Relaxed structures: HfSSe

Sheets with different numbers of (100) layers were taken from layered HfSSe, stacked as in the bulk. Indices refer to the conventional cell of the ordered crystal (P2/m). On the hexagonal axes of the simpler crystal in which S and Se aren't told apart, (100) is of the type {0001}. Each sheet stands free in vacuum, and its atoms and in-plane lattice relaxed.

A sheet of HfSSe (P2/m), 4 layers, relaxed in PBE+D3(BJ) (VASP):
24
Lattice="6.3251 0 0 0 3.6603 0 0 0 34.0705" pbc="T T F"
Se 1.053 1.83 6.468
S 4.224 0 6.681
Hf 0.005 0 8.1
Hf 3.165 1.83 8.095
S 2.109 0 9.517
Se 5.279 1.83 9.717
Se 1.173 1.83 12.44
S 4.34 0 12.642
Hf 0.122 0 14.06
Hf 3.284 1.83 14.06
S 2.228 0 15.478
Se 5.395 1.83 15.68
Se 1.287 1.83 18.391
S 4.454 0 18.593
Hf 0.236 0 20.01
Hf 3.398 1.83 20.011
S 2.342 0 21.429
Se 5.51 1.83 21.63
Se 1.404 1.83 24.353
S 4.573 0 24.554
Hf 0.352 0 25.971
Hf 3.517 1.83 25.976
S 2.459 0 27.39
Se 5.629 1.83 27.602
